Relaxed structures: MoMnGaC

In MoMnGaC, every Mn atom was replaced by Cr, Fe or Re. Each began in the structure of MoMnGaC, and the atoms and the lattice relaxed within its symmetry.

MoMnGaC (P-3m1), spin-polarized, relaxed in HSE06 (doubtful):
{"group": "P-3m1", "cell": {"a": 3.001, "c": 12.997}, "sites": [["C", "1a", 0, 0, 0], ["C", "1b", 0, 0, 0.5], ["Ga", "2d", "1/3", "2/3", 0.7475], ["Mn", "2d", "1/3", "2/3", 0.4146], ["Mo", "2d", "1/3", "2/3", 0.0904]]}

MoMnGaC (P-3m1), spin-polarized, relaxed in HISS (doubtful):
{"group": "P-3m1", "cell": {"a": 3.016, "c": 13.012}, "sites": [["C", "1a", 0, 0, 0], ["C", "1b", 0, 0, 0.5], ["Ga", "2d", "1/3", "2/3", 0.7514], ["Mn", "2d", "1/3", "2/3", 0.412], ["Mo", "2d", "1/3", "2/3", 0.0886]]}

MoCrGaC (P-3m1), relaxed in PBEsol:
{"group": "P-3m1", "cell": {"a": 2.924, "c": 12.828}, "sites": [["C", "1a", 0, 0, 0], ["C", "1b", 0, 0, 0.5], ["Cr", "2d", "1/3", "2/3", 0.4214], ["Ga", "2d", "1/3", "2/3", 0.7345], ["Mo", "2d", "1/3", "2/3", 0.0969]]}

MoCrGaC (P-3m1), relaxed in HISS:
{"group": "P-3m1", "cell": {"a": 2.897, "c": 12.814}, "sites": [["C", "1a", 0, 0, 0], ["C", "1b", 0, 0, 0.5], ["Cr", "2d", "1/3", "2/3", 0.421], ["Ga", "2d", "1/3", "2/3", 0.7342], ["Mo", "2d", "1/3", "2/3", 0.0963]]}

MoFeGaC (P-3m1), spin-polarized, relaxed in PBEsol:
{"group": "P-3m1", "cell": {"a": 2.939, "c": 12.48}, "sites": [["C", "1a", 0, 0, 0], ["C", "1b", 0, 0, 0.5], ["Fe", "2d", "1/3", "2/3", 0.4266], ["Ga", "2d", "1/3", "2/3", 0.7289], ["Mo", "2d", "1/3", "2/3", 0.0986]]}

MoFeGaC (P-3m1), spin-polarized, relaxed in HISS (doubtful):
{"group": "P-3m1", "cell": {"a": 2.998, "c": 12.431}, "sites": [["C", "1a", 0, 0, 0], ["C", "1b", 0, 0, 0.5], ["Fe", "2d", "1/3", "2/3", 0.4155], ["Ga", "2d", "1/3", "2/3", 0.7399], ["Mo", "2d", "1/3", "2/3", 0.0935]]}

MoReGaC (P-3m1), relaxed in PBEsol:
{"group": "P-3m1", "cell": {"a": 2.963, "c": 13.346}, "sites": [["C", "1a", 0, 0, 0], ["C", "1b", 0, 0, 0.5], ["Ga", "2d", "1/3", "2/3", 0.7496], ["Mo", "2d", "1/3", "2/3", 0.0902], ["Re", "2d", "1/3", "2/3", 0.4066]]}

MoReGaC (P-3m1), relaxed in HSE06:
{"group": "P-3m1", "cell": {"a": 3.054, "c": 12.931}, "sites": [["C", "1a", 0, 0, 0], ["C", "1b", 0, 0, 0.5], ["Ga", "2d", "1/3", "2/3", 0.7466], ["Mo", "2d", "1/3", "2/3", 0.0879], ["Re", "2d", "1/3", "2/3", 0.4165]]}

MoReGaC (P-3m1), relaxed in HISS:
{"group": "P-3m1", "cell": {"a": 3.035, "c": 12.916}, "sites": [["C", "1a", 0, 0, 0], ["C", "1b", 0, 0, 0.5], ["Ga", "2d", "1/3", "2/3", 0.7467], ["Mo", "2d", "1/3", "2/3", 0.0877], ["Re", "2d", "1/3", "2/3", 0.4166]]}

MoReGaC (P-3m1), held on the lattice of MoMnGaC, relaxed in r2SCAN:
{"group": "P-3m1", "cell": {"a": 2.973, "c": 12.81}, "sites": [["C", "1a", 0, 0, 0], ["C", "1b", 0, 0, 0.5], ["Ga", "2d", "1/3", "2/3", 0.7493], ["Mo", "2d", "1/3", "2/3", 0.0919], ["Re", "2d", "1/3", "2/3", 0.4055]]}

MoReGaC (P-3m1), held on the lattice of MoMnGaC, relaxed in PBEsol:
{"group": "P-3m1", "cell": {"a": 2.948, "c": 12.678}, "sites": [["C", "1a", 0, 0, 0], ["C", "1b", 0, 0, 0.5], ["Ga", "2d", "1/3", "2/3", 0.7499], ["Mo", "2d", "1/3", "2/3", 0.0921], ["Re", "2d", "1/3", "2/3", 0.4052]]}

MoReGaC (P-3m1), held on the lattice of MoMnGaC, relaxed in HISS:
{"group": "P-3m1", "cell": {"a": 3.017, "c": 13.022}, "sites": [["C", "1a", 0, 0, 0], ["C", "1b", 0, 0, 0.5], ["Ga", "2d", "1/3", "2/3", 0.7472], ["Mo", "2d", "1/3", "2/3", 0.0877], ["Re", "2d", "1/3", "2/3", 0.4158]]}
